Orthorhombic TmMo2Fe10 from first principles

The starting structure is Materials Project mp-1216935.

VASP relaxed the atoms and the lattice in PBE, with PBE PAW potentials (Fe_pv, Mo_pv, Tm_3), a 520 eV cutoff, Gaussian smearing of 0.1 eV and 6×6×6 k-points along the computed cell's own vectors. The spins are collinear and spin–orbit coupling is left out, so no moment has an orbital part. An atom's moment is the part within a sphere round it, so the atoms' moments needn't add up to the cell's. In a test, such moments on V to Ni lay typically 0.2 to 0.4 μB from measured ordered moments.

Computing times, on virtual CPUs of a shared Intel Xeon server
Method | k-points | Work | Runs | Total CPU time
PBE (VASP) | 6×6×6 | 1 cell of 13 atoms, relaxed | 6 | 31 h
A total includes any relaxation, mostly from another method's geometry, and further runs for band edges, spin states, other properties or references, whose cells and meshes can differ.

The 4f electrons of Tm are frozen in the core, as in Tm³⁺, so no computed moment includes theirs. By Hund's rules the free ion has 7 μB, from spin and orbit together, and a crystal's field can lower that. The PBE formation energy is against the pure elements, each relaxed by the same method, and has no fitted corrections. In a test on known compounds, such values lay typically 0.05 eV per atom from measured enthalpies, and over 0.18 in one case of ten. It doesn't show whether the crystal is stable against other compounds.

Property | Method and value
Net spin moment of the 13-atom cell, without the 4f electrons of Tm | PBE gives 18.15 μB
Formation energy | PBE gives −0.020 eV/atom
Volume | PBE gives 13.13 Å³ per atom

In PBE the state given has antiparallel spins that don't cancel, and no gap or one of under 0.1 eV. Its spins started with sizes of 3 μB on Fe. The crystal was first relaxed from a start with parallel spins, and one other pattern of signs was then tried at that geometry. That ended with much the same moments as the first. An order that wasn't tried may lie lower. The relaxation kept the symmetry of the atoms and their starting spins. Any distortions of under 0.02 Å were then averaged out.

The crystal is orthorhombic (Immm). Its 13-atom cell in extended XYZ format, in Å:
13
Lattice="-2.3569 4.2411 4.2692 2.3569 -4.2411 4.2692 2.3569 4.2411 -4.2692" pbc="T T T"
Fe 0 2.396 4.269
Fe 2.357 1.845 0
Fe 0 4.241 2.342
Fe 2.357 0 1.928
Fe 1.178 -2.121 2.135
Fe 1.178 2.121 -2.135
Fe -1.178 2.121 2.135
Fe 1.178 2.121 2.135
Fe 0 3.031 0
Fe 0 5.451 0
Mo 0 0 3.049
Mo 0 0 5.489
Tm 0 0 0

Spin moments in μB, without the 4f electrons of Tm, in the same order of atoms:
PBE: 2.10 2.10 1.91 1.91 1.69 1.69 1.69 1.69 2.46 2.46 −0.50 −0.50 −0.34